Relaxed structures: Ta2W

Films of Ta2W were cut with (001) or (110) faces. Each has the bulk's composition, and bare surfaces. Indices refer to the conventional cell of the ordered crystal (Cmcm). On the cubic axes of the simpler crystal in which Ta and W aren't told apart, (001) is of the type {110} and (110) is of the type {611}. The in-plane lattice was held at the bulk's, and all atoms relaxed.

Ta2W (Cmcm), relaxed in r2SCAN:
{"group": "Cmcm", "cell": {"a": 3.247, "b": 13.72, "c": 4.637}, "sites": [["Ta", "4c", 0, 0.0802, 0.75], ["Ta", "4c", 0, 0.2446, 0.25], ["W", "4c", 0, 0.4161, 0.75]]}

Ta2W (Cmcm), relaxed in PBEsol:
{"group": "Cmcm", "cell": {"a": 3.225, "b": 13.674, "c": 4.596}, "sites": [["Ta", "4c", 0, 0.0804, 0.75], ["Ta", "4c", 0, 0.2453, 0.25], ["W", "4c", 0, 0.4162, 0.75]]}

The (001) surface of Ta2W (Cmcm), 9.2 Å film, relaxed in r2SCAN:
12
Lattice="7.0501 -0.0058 0 -0.7452 3.1605 0 0 0 19.8948" pbc="T T F"
Ta 3.24 0.764 6.494
W 0.746 1.844 6.593
Ta 5.27 2.911 6.567
Ta 1.091 0.257 8.817
W 5.56 1.311 8.782
Ta 3.022 2.381 8.773
Ta 3.283 0.774 11.122
W 0.744 1.844 11.113
Ta 5.214 2.898 11.078
Ta 1.035 0.244 13.328
W 5.559 1.311 13.302
Ta 3.065 2.391 13.401

The (001) surface of Ta2W (Cmcm), 9.2 Å film, relaxed in PBEsol:
12
Lattice="7.0243 -0.0004 0 -0.7401 3.1388 0 0 0 19.8948" pbc="T T F"
Ta 3.247 0.766 6.52
W 0.742 1.832 6.626
Ta 5.243 2.893 6.578
Ta 1.088 0.257 8.824
W 5.541 1.307 8.787
Ta 3.006 2.365 8.78
Ta 3.278 0.773 11.114
W 0.743 1.832 11.108
Ta 5.196 2.882 11.071
Ta 1.042 0.246 13.317
W 5.542 1.307 13.269
Ta 3.037 2.373 13.375

The (110) surface of Ta2W (Cmcm), 9.4 Å film, relaxed in r2SCAN:
18
Lattice="4.6363 0 0 0 7.0501 0 0 0 21.8895" pbc="T T F"
W 3.477 0.911 6.689
Ta 1.159 3.017 7.132
Ta 3.477 5.386 7.611
Ta 1.159 0.354 8.011
Ta 3.477 2.598 8.561
W 1.159 4.839 9.041
W 3.477 0.027 9.642
Ta 1.159 2.292 10.147
Ta 3.477 4.503 10.697
Ta 1.159 6.627 11.193
Ta 3.477 1.788 11.743
W 1.159 4.053 12.248
W 3.477 6.291 12.848
Ta 1.159 1.481 13.329
Ta 3.477 3.726 13.879
Ta 1.159 5.744 14.278
Ta 3.477 1.062 14.758
W 1.159 3.168 15.2

The (110) surface of Ta2W (Cmcm), 9.4 Å film, relaxed in PBEsol:
18
Lattice="4.5961 0 0 0 7.0243 0 0 0 21.8895" pbc="T T F"
W 3.447 0.906 6.729
Ta 1.149 2.989 7.148
Ta 3.447 5.355 7.617
Ta 1.149 0.35 8.034
Ta 3.447 2.601 8.587
W 1.149 4.824 9.053
W 3.447 0.025 9.646
Ta 1.149 2.279 10.15
Ta 3.447 4.488 10.696
Ta 1.149 6.601 11.193
Ta 3.447 1.786 11.74
W 1.149 4.039 12.243
W 3.447 6.265 12.837
Ta 1.149 1.464 13.302
Ta 3.447 3.715 13.855
Ta 1.149 5.734 14.272
Ta 3.447 1.076 14.742
W 1.149 3.158 15.16
